Ta2NbPO10 (Amm2)

This crystal was derived from Ta2NbVO10 (Amm2; itself made from Ta2O5 by substitution) by replacing V by P.

How was it computed?
The DFT code relaxed the cell in PBE, with the DFT code's soft PAW datasets, plane waves to 420 eV, Gaussian smearing of 0.02 eV. That geometry also served for the hybrid PBE0. A copy was also relaxed with the machine-learned potential PET-MAD-S 1.6.

Computing times, on virtual CPUs of a shared Intel Xeon (Granite Rapids) server
Method | k-points | One run
PBE | 4×5×5 | 92 s on 1 CPU
r2SCAN+D3(BJ) | 4×5×5 | 1.8 min on 1 CPU
PBE0 | 2×3×3 | 5 min on 1 CPU
PET-MAD-S 1.6 | n/a | under 1 s on 1 CPU
One run is the wall time to compute the 14-atom cell from scratch, at fixed geometry with those k-points, plus any analysis of its bands, orbitals and charges, which differs between methods.

A machine-learned potential finds that this structure, once disturbed, distorts and gains at least 83 meV per atom. The formation energy's elemental references include orthorhombic P.

Where are the atoms?
The crystal is orthorhombic (Amm2). Its primitive cell in extended XYZ format, in Å:
14
Lattice="6.8699 0 0 0 3.4893 4.5502 0 -3.4893 4.5502" pbc="T T T"
O 0 0 8.8
O 4.877 0 1.559
O 1.993 0 1.559
O 0 -1.575 2.659
O 0 1.575 2.659
O 3.435 0 4.689
O 1.367 0 6.505
O 5.503 0 6.505
O 3.435 1.944 3.014
O 3.435 -1.944 3.014
P 0 0 7.246
Nb 0 0 1.695
Ta 3.435 0 6.543
Ta 3.435 0 2.706

Ta has 5 O at 1.84 to 2.07 Å; Nb has 5 O at 1.85 to 2.00 Å; P has 5 O at 1.55 to 1.91 Å.

What is known of its stability?
At 0 K, PET-MAD-S 1.6 finds it unstable, with imaginary vibration at the zone centre (down to 360i cm⁻¹).

What does the calculation predict?
Property | Method and value
Band gap (eV) | PBE gives 3.24, PBE0 gives 5.50
Formation energy (eV/atom) | PBE gives −2.482
Volume per atom (Å³) | PBE gives 15.58, PET-MAD-S 1.6 gives 15.12
Harmonic-mean electron mass (m_e) | PBE gives 2.039

In PBE the gap is indirect; the valence edge is mainly O p; the conduction edge is mainly Ta d and Nb d.